Relaxed structures: AgAl3

In AgAl3, every Al atom was replaced by In or Sn. Each began in the structure of AgAl3, and the atoms and the lattice relaxed within its symmetry.

AgAl3 (P-6m2), relaxed in PBEsol (our DFT code):
{"group": "P-6m2", "cell": {"a": 2.893, "c": 9.011}, "sites": [["Ag", "1f", "2/3", "1/3", 0.5], ["Al", "1c", "1/3", "2/3", 0], ["Al", "2g", 0, 0, 0.2527]]}

AgAl3 (P-6m2), relaxed in optB88-vdW (SIESTA):
{"group": "P-6m2", "cell": {"a": 2.943, "c": 9.149}, "sites": [["Ag", "1f", "2/3", "1/3", 0.5], ["Al", "1c", "1/3", "2/3", 0], ["Al", "2g", 0, 0, 0.2528]]}

AgIn3 (P-6m2), relaxed in PBEsol (our DFT code):
{"group": "P-6m2", "cell": {"a": 3.218, "c": 10.124}, "sites": [["Ag", "1f", "2/3", "1/3", 0.5], ["In", "1c", "1/3", "2/3", 0], ["In", "2g", 0, 0, 0.2731]]}

AgIn3 (P-6m2), relaxed in optB88-vdW (SIESTA):
{"group": "P-6m2", "cell": {"a": 3.332, "c": 10.453}, "sites": [["Ag", "1f", "2/3", "1/3", 0.5], ["In", "1c", "1/3", "2/3", 0], ["In", "2g", 0, 0, 0.2761]]}

AgSn3 (P-6m2), relaxed in PBEsol (our DFT code):
{"group": "P-6m2", "cell": {"a": 3.308, "c": 10.063}, "sites": [["Ag", "1f", "2/3", "1/3", 0.5], ["Sn", "1c", "1/3", "2/3", 0], ["Sn", "2g", 0, 0, 0.2761]]}

AgSn3 (P-6m2), relaxed in optB88-vdW (SIESTA):
{"group": "P-6m2", "cell": {"a": 3.417, "c": 10.309}, "sites": [["Ag", "1f", "2/3", "1/3", 0.5], ["Sn", "1c", "1/3", "2/3", 0], ["Sn", "2g", 0, 0, 0.2786]]}
